Relaxed structures: Ti4CN3

One point defect at a time was put into Ti4CN3: N-on-C antisite; N vacancy (site 2 of 2); Ti vacancy (next to 4 C and 2 N). The perfect cell has 32 atoms. Its lattice was held, and the atoms relaxed.

A neutral N-on-C antisite in Ti4CN3 (P4/mmm), 32-atom cell, relaxed in PBEsol (Quantum ESPRESSO):
{"group": "I4/mmm", "cell": {"a": 5.974, "c": 16.918}, "sites": [["C", "2b", 0, 0, 0.5], ["C", "4c", 0, 0.5, 0], ["N", "2a", 0, 0, 0], ["N", "4d", 0, 0.5, 0.25], ["N", "4e", 0, 0, 0.2495], ["N", "16m", 0.2495, 0.2495, 0.1256], ["Ti", "4e", 0, 0, 0.1257], ["Ti", "4e", 0, 0, 0.375], ["Ti", "8f", 0.25, 0.25, 0.25], ["Ti", "8g", 0, 0.5, 0.124], ["Ti", "8h", 0.2495, 0.2495, 0.5]]}

A neutral N vacancy (site 2 of 2) in Ti4CN3 (P4/mmm), 32-atom cell, relaxed in PBEsol (Quantum ESPRESSO):
{"group": "I4/mmm", "cell": {"a": 5.974, "c": 16.918}, "sites": [["C", "4d", 0, 0.5, 0.25], ["C", "4e", 0, 0, 0.2495], ["N", "2b", 0, 0, 0.5], ["N", "4c", 0, 0.5, 0], ["N", "16m", 0.2482, 0.2482, 0.1237], ["Ti", "4e", 0, 0, 0.1297], ["Ti", "4e", 0, 0, 0.3737], ["Ti", "8f", 0.25, 0.25, 0.25], ["Ti", "8g", 0, 0.5, 0.1252], ["Ti", "8h", 0.2402, 0.2402, 0.5]]}

A neutral Ti vacancy (next to 4 C and 2 N) in Ti4CN3 (P4/mmm), 32-atom cell, relaxed in PBEsol (Quantum ESPRESSO):
{"group": "I4/mmm", "cell": {"a": 5.974, "c": 16.918}, "sites": [["C", "8h", 0.2488, 0.2488, 0.5], ["N", "4e", 0, 0, 0.1323], ["N", "4e", 0, 0, 0.3753], ["N", "8f", 0.25, 0.25, 0.25], ["N", "8g", 0, 0.5, 0.1259], ["Ti", "2b", 0, 0, 0.5], ["Ti", "4c", 0, 0.5, 0], ["Ti", "4d", 0, 0.5, 0.25], ["Ti", "4e", 0, 0, 0.2536], ["Ti", "16m", 0.2451, 0.2451, 0.1204]]}
